Crystal record: Ni2RuCuAl2 (P-4m2)

Ni2RuCuAl2 was derived from Co2PtCuAl2 (P-4m2; itself made from Al2Cu by substitution) by replacing Co by Ni, then replacing Pt by Ru.

PBEsol: plane-wave DFT (VASP), gave the structure
MACE-MPA-0: machine-learned potential, relaxed for itself

Computing times, on virtual CPUs of a shared server
Method | k-points | One run
PBEsol (VASP) | 10×10×8 | 2 min on 1 CPU
TPSS (VASP) | 10×10×8 | 5.6 min on 2 CPUs
MACE-MPA-0 | n/a | under 1 s on 1 CPU
One run is the wall time to compute the 6-atom cell from scratch, at fixed geometry with those k-points, plus any analysis of its bands, orbitals and charges, which differs between methods.

A machine-learned potential finds that this structure, once disturbed, distorts and gains at least 50 meV per atom. The density of states is a broadened average over interpolated bands, and can be 20% or more from the value at the Fermi level itself. The properties listed below are for a state with no moment on Ni.

data_Ni2RuCuAl2
_symmetry_space_group_name_H-M 'P-4m2'
_symmetry_Int_Tables_number 115
_cell_length_a 4.117
_cell_length_b 4.117
_cell_length_c 5.211
_cell_angle_alpha 90
_cell_angle_beta 90
_cell_angle_gamma 90
loop_
_atom_site_label
_atom_site_fract_x
_atom_site_fract_y
_atom_site_fract_z
Al1 0 0.5 0.2692
Ni1 0.5 0 0.2375
Cu1 0 0 0.5
Ru1 0 0 0

Formation energy (eV/atom): PBEsol gives 0.022, MACE-MPA-0 gives −0.006
Volume per atom (Å³): PBEsol gives 14.72, MACE-MPA-0 gives 15.42
Density of states at E_F (states/eV per atom): PBEsol gives 0.84

It has no band gap in PBEsol, and the states at the Fermi level are mainly Ni d and Ru d.

At 0 K, MACE-MPA-0 finds it unstable, with imaginary vibration at the zone centre (down to 61i cm⁻¹). In PBEsol it is unstable against its elements.